Relaxed structures: SrCeN2

Superlattices of SrCeN2 and SrZrN2 were built with (11-20) interfaces. Each has n planes of Ce and then n of Zr, and n was varied. Each stands free: its atoms and lattice relaxed, so the two kinds of layer share one in-plane lattice. The two pure crystals are given unstrained, in the same structure.

SrCeN2 (R-3m), relaxed in HSE06 (VASP):
{"group": "R-3m", "cell": {"a": 3.608, "c": 17.91}, "sites": [["Ce", "3b", 0, 0, 0.5], ["N", "6c", 0, 0, 0.2349], ["Sr", "3a", 0, 0, 0]]}

Sr2CeZrN4 (P2/m), 1 + 1 superlattice, relaxed in PBEsol (GPAW):
{"group": "P2/m", "cell": {"a": 6.034, "b": 3.479, "c": 6.227, "beta": 108.72}, "sites": [["Ce", "1f", 0, 0.5, 0.5], ["N", "2m", 0.2499, 0, 0.7023], ["N", "2n", 0.2753, 0.5, 0.2965], ["Sr", "1a", 0, 0, 0], ["Sr", "1e", 0.5, 0.5, 0], ["Zr", "1g", 0.5, 0, 0.5]]}

Sr2CeZrN4 (P2/m), 1 + 1 superlattice, relaxed in r2SCAN (VASP):
{"group": "P2/m", "cell": {"a": 6.078, "b": 3.507, "c": 6.278, "beta": 108.68}, "sites": [["Ce", "1f", 0, 0.5, 0.5], ["N", "2m", 0.2494, 0, 0.7027], ["N", "2n", 0.2748, 0.5, 0.2963], ["Sr", "1a", 0, 0, 0], ["Sr", "1e", 0.5, 0.5, 0], ["Zr", "1g", 0.5, 0, 0.5]]}

Sr2CeZrN4 (P2/c), 2 + 2 superlattice, relaxed in PBEsol (GPAW):
{"group": "P2/c", "cell": {"a": 6.233, "b": 6.973, "c": 6.023, "beta": 108.86}, "sites": [["Ce", "2f", 0.5, 0.1318, 0.25], ["N", "4g", 0.2949, 0.141, 0.5255], ["N", "4g", 0.2992, 0.3804, 0.0086], ["Sr", "2e", 0, 0.1292, 0.75], ["Sr", "2e", 0, 0.3817, 0.25], ["Zr", "2f", 0.5, 0.3751, 0.75]]}

Sr2CeZrN4 (P2/c), 2 + 2 superlattice, relaxed in r2SCAN (VASP):
{"group": "P2/c", "cell": {"a": 6.286, "b": 7.024, "c": 6.07, "beta": 108.86}, "sites": [["Ce", "2f", 0.5, 0.1326, 0.25], ["N", "4g", 0.2943, 0.1409, 0.5251], ["N", "4g", 0.2991, 0.3796, 0.0086], ["Sr", "2e", 0, 0.1284, 0.75], ["Sr", "2e", 0, 0.3821, 0.25], ["Zr", "2f", 0.5, 0.3738, 0.75]]}

SrZrN2 (R-3m), relaxed in HSE06 (VASP):
{"group": "R-3m", "cell": {"a": 3.363, "c": 17.717}, "sites": [["N", "6c", 0, 0, 0.2332], ["Sr", "3a", 0, 0, 0], ["Zr", "3b", 0, 0, 0.5]]}
